Relaxed structures: WRu3O8

One point defect at a time was put into WRu3O8: O vacancy (site 2 of 4); C interstitial. The perfect cell has 24 atoms. Its lattice was held, and the atoms relaxed.

A neutral O vacancy (site 2 of 4) in WRu3O8 (P2/m), 24-atom cell, relaxed in PBE (VASP):
23
Lattice="-4.6287 -3.0593 -0.0224 4.6287 -3.0593 0.0224 0.0446 3.0593 9.2788" pbc="T T T"
W 2.327 -4.495 0.024
W 2.327 -1.624 0.024
O -1.383 -3.059 0.859
O 3.362 -3.059 0.974
O 1.045 -4.595 1.45
O 1.045 -1.523 1.45
Ru 0.027 -3.059 2.428
Ru 0.137 0 2.551
O -0.838 -1.531 3.299
O 3.791 -1.528 3.322
O 1.449 -3.059 3.732
Ru -2.331 -1.611 4.587
Ru 2.297 -1.448 4.609
O -1.411 -3.059 5.537
O -1.479 0 5.546
O -3.766 -1.559 5.932
O 0.863 -1.5 5.954
Ru 0.039 -3.059 6.846
Ru -0.068 0 6.796
O -0.954 -1.559 7.861
O -0.954 1.559 7.861
O 1.317 0 8.336
O -3.17 0 8.366

A neutral C interstitial in WRu3O8 (P2/m), 24-atom cell, relaxed in PBE (VASP):
25
Lattice="-4.6287 -3.0593 -0.0224 4.6287 -3.0593 0.0224 0.0446 3.0593 9.2788" pbc="T T T"
O -1.595 -3.059 0.832
O 3.501 -3.059 0.86
O 1.208 -4.246 1.594
O 1.208 -1.873 1.594
C 0.871 -3.059 2.299
Ru 0.148 0 2.389
Ru -1.058 -3.059 2.71
O -0.923 -1.297 3.243
O 3.706 -1.762 3.266
O 1.381 -3.059 3.613
O 1.49 0 3.747
Ru -2.315 -1.514 4.699
Ru 2.313 -1.545 4.721
O -1.401 -3.059 5.577
O -1.473 0 5.574
O -3.738 -1.541 5.97
O 0.891 -1.518 5.992
Ru -0.031 0 6.806
Ru 0.073 -3.059 6.865
O -0.952 -1.568 7.829
O -0.952 1.568 7.829
O 1.304 0 8.271
O -3.216 0 8.418
W 2.403 -1.378 9.194
W 2.403 1.378 9.194
